Relaxed structures: MnVCS

Biaxial strain was applied to MnVCS in the (0001) plane. Positive strain is tensile. The atoms and the rest of the lattice relaxed, so that the only stress is the imposed one.

MnVCS (P3m1), spin-polarized, relaxed in PBEsol (GPAW):
{"group": "P3m1", "cell": {"a": 2.926, "c": 11.328}, "sites": [["C", "1a", 0, 0, 0.624], ["C", "1c", "2/3", "1/3", 0.1242], ["Mn", "1b", "1/3", "2/3", 0.524], ["Mn", "1b", "1/3", "2/3", 0.7342], ["S", "1a", 0, 0, 0.8681], ["S", "1c", "2/3", "1/3", 0.3779], ["V", "1b", "1/3", "2/3", 0.0104], ["V", "1b", "1/3", "2/3", 0.2372]]}

MnVCS (P3m1), -1.2% biaxial strain in the (0001) plane, spin-polarized, relaxed in PBEsol (GPAW):
{"group": "P3m1", "cell": {"a": 2.891, "c": 11.386}, "sites": [["C", "1a", 0, 0, 0.6234], ["C", "1c", "2/3", "1/3", 0.1238], ["Mn", "1b", "1/3", "2/3", 0.5259], ["Mn", "1b", "1/3", "2/3", 0.7345], ["S", "1a", 0, 0, 0.8675], ["S", "1c", "2/3", "1/3", 0.3779], ["V", "1b", "1/3", "2/3", 0.0101], ["V", "1b", "1/3", "2/3", 0.237]]}

MnVCS (P3m1), +1.2% biaxial strain in the (0001) plane, spin-polarized, relaxed in PBEsol (GPAW):
{"group": "P3m1", "cell": {"a": 2.961, "c": 11.266}, "sites": [["C", "1a", 0, 0, 0.6241], ["C", "1c", "2/3", "1/3", 0.1246], ["Mn", "1b", "1/3", "2/3", 0.523], ["Mn", "1b", "1/3", "2/3", 0.7336], ["S", "1a", 0, 0, 0.8688], ["S", "1c", "2/3", "1/3", 0.3778], ["V", "1b", "1/3", "2/3", 0.0106], ["V", "1b", "1/3", "2/3", 0.2375]]}

MnVCS (P3m1), +2.4% biaxial strain in the (0001) plane, spin-polarized, relaxed in PBEsol (GPAW):
{"group": "P3m1", "cell": {"a": 2.996, "c": 11.223}, "sites": [["C", "1a", 0, 0, 0.6237], ["C", "1c", "2/3", "1/3", 0.1252], ["Mn", "1b", "1/3", "2/3", 0.5219], ["Mn", "1b", "1/3", "2/3", 0.7321], ["S", "1a", 0, 0, 0.8705], ["S", "1c", "2/3", "1/3", 0.3774], ["V", "1b", "1/3", "2/3", 0.0114], ["V", "1b", "1/3", "2/3", 0.2378]]}

MnVCS (P3m1), +2.4% biaxial strain in the (0001) plane, other dimensions held, spin-polarized, relaxed in PBEsol (GPAW):
{"group": "P3m1", "cell": {"a": 2.996, "c": 11.328}, "sites": [["C", "1a", 0, 0, 0.6231], ["C", "1c", "2/3", "1/3", 0.1259], ["Mn", "1b", "1/3", "2/3", 0.5213], ["Mn", "1b", "1/3", "2/3", 0.7302], ["S", "1a", 0, 0, 0.8725], ["S", "1c", "2/3", "1/3", 0.3765], ["V", "1b", "1/3", "2/3", 0.0129], ["V", "1b", "1/3", "2/3", 0.2376]]}
